Relaxed structures: AlBP2

In a sheet of AlBP2, one Al atom in 8 was replaced by Si or Zn. All runs used one cell of 32 atoms, in which the atoms and the in-plane lattice relaxed.

Si substituting for Al in a sheet of AlBP2, 1 in 8, spin-polarized, relaxed in PBEsol (GPAW):
32
Lattice="-6.9456 -12.5893 0 13.8912 0 0 0 0 13" pbc="T T F"
P -5.218 -11.347 6.5
P -1.737 -11.282 6.5
P 1.737 -11.282 6.5
P 5.218 -11.347 6.5
B -5.22 -9.485 6.5
B 5.22 -9.485 6.5
B -1.734 -9.427 6.5
B 1.734 -9.427 6.5
P -3.482 -8.614 6.5
P 0 -8.578 6.5
P 3.482 -8.614 6.5
P 6.946 -8.617 6.5
Al 6.946 -6.365 6.5
Al -3.453 -6.334 6.5
Al 0 -6.314 6.5
Al 3.453 -6.334 6.5
P -1.724 -4.954 6.5
P 1.724 -4.954 6.5
P 5.209 -5.02 6.5
P 8.682 -5.02 6.5
B 5.218 -3.167 6.5
B 8.673 -3.167 6.5
B 1.738 -3.093 6.5
B 12.154 -3.093 6.5
P 3.493 -2.308 6.5
P 6.946 -2.311 6.5
P 10.398 -2.308 6.5
P 0 -2.21 6.5
Al 3.502 -0.066 6.5
Al 10.389 -0.066 6.5
Si 0 -0.006 6.5
Al 6.946 -0.049 6.5

Zn substituting for Al in a sheet of AlBP2, 1 in 8, relaxed in PBEsol (GPAW):
32
Lattice="-6.8561 -12.7505 0 13.7123 0 0 0 0 13" pbc="T T F"
P -5.232 -11.384 6.5
P -1.762 -11.44 6.5
P 1.762 -11.44 6.5
P 5.232 -11.384 6.5
B -1.726 -9.579 6.5
B 1.726 -9.579 6.5
B 5.158 -9.544 6.5
B 8.554 -9.544 6.5
P -3.43 -8.699 6.5
P 0 -8.731 6.5
P 3.43 -8.699 6.5
P 6.856 -8.65 6.5
Al 0 -6.458 6.5
Al -3.434 -6.427 6.5
Al 3.434 -6.427 6.5
Al 6.856 -6.382 6.5
P -1.707 -5.08 6.5
P 1.707 -5.08 6.5
P 5.131 -5.027 6.5
P 8.582 -5.027 6.5
B -1.69 -3.22 6.5
B 1.69 -3.22 6.5
B 5.129 -3.167 6.5
B 8.583 -3.167 6.5
P 0 -2.35 6.5
P 3.402 -2.331 6.5
P 6.856 -2.315 6.5
P 10.311 -2.331 6.5
Zn 0 -0.148 6.5
Al 3.33 -0.061 6.5
Al 6.856 -0.051 6.5
Al 10.382 -0.061 6.5
